Crystal record: Y7ScO12 (Pm)

Y7ScO12 was built from Sc2O3 (Pnma) by replacing 87.5% of the Sc by Y in an ordered pattern.

Method
Our DFT code relaxed the cell in r2SCAN, with our DFT code's soft PAW datasets, plane waves to 500 eV, Gaussian smearing of 0.02 eV. A copy was also relaxed with the hybrid HSE06 (our DFT code) and PBEsol (our DFT code).

Computing times, on virtual CPUs of a shared AMD EPYC server
Method | k-points | One run
r2SCAN (our DFT code) | 4×7×2 | 96 s on 1 CPU
PBEsol (our DFT code) | 4×7×2 | 63 s on 1 CPU
mBEEF (VASP) | 4×7×2 | not given
LAK (VASP) | 4×7×2 | not given
HSE06 (our DFT code) | 3×5×2 | 91 s on 2 CPUs
DSH (our DFT code) | 2×4×1 | 76 s on 1 CPU
One run is the wall time to compute the 20-atom cell from scratch, at fixed geometry with those k-points, plus any analysis of its bands, orbitals and charges, which differs between methods. One run of DSH (our DFT code) leaves out the run for its permittivity. Semilocal runs correct the energies, forces and stresses of HSE06 (our DFT code) for a coarse k-mesh, and a single run's time leaves them out.

The HSE06 k-mesh is coarse, which can put its gap about 0.05 eV off.

Structure
The crystal is monoclinic (Pm). Its primitive cell in fractional coordinates:
a, b, c = 5.936, 3.283, 12.954 Å; α, β, γ = 90°, 90.48°, 90°
O 0.5357 0.25 0.8879
O 0.4895 0.75 0.098
O 0.9756 0.75 0.3887
O 0.0201 0.25 0.6044
O 0.6221 0.25 0.2809
O 0.3743 0.75 0.7178
O 0.8788 0.75 0.7792
O 0.1454 0.25 0.2278
O 0.8723 0.25 0.0674
O 0.1437 0.75 0.9375
O 0.6337 0.75 0.5595
O 0.3508 0.25 0.4329
Y 0.6844 0.25 0.698
Y 0.8055 0.75 0.2001
Y 0.1877 0.25 0.8045
Y 0.7487 0.25 0.447
Y 0.2365 0.75 0.5509
Y 0.746 0.75 0.9504
Y 0.2632 0.25 0.0553
Sc 0.2861 0.75 0.3118

Properties
Band gap (eV): r2SCAN gives 3.29, HSE06 gives 4.37, PBEsol gives 2.68
Formation energy (eV/atom): r2SCAN gives −3.752, HSE06 gives −3.585, PBEsol gives −3.534
Volume per atom (Å³): r2SCAN gives 12.62, HSE06 gives 12.59, PBEsol gives 12.34
Harmonic-mean electron mass (m_e): r2SCAN gives 0.793, PBEsol gives 0.724

In r2SCAN the gap is direct; the valence edge is mainly O p; the conduction edge is mainly Y d and Sc d. The hybrid DSH in our DFT code disagrees on the band gap, giving 5.47 eV.

Stability
At 0 K, r2SCAN finds a vibration that is very soft or unstable.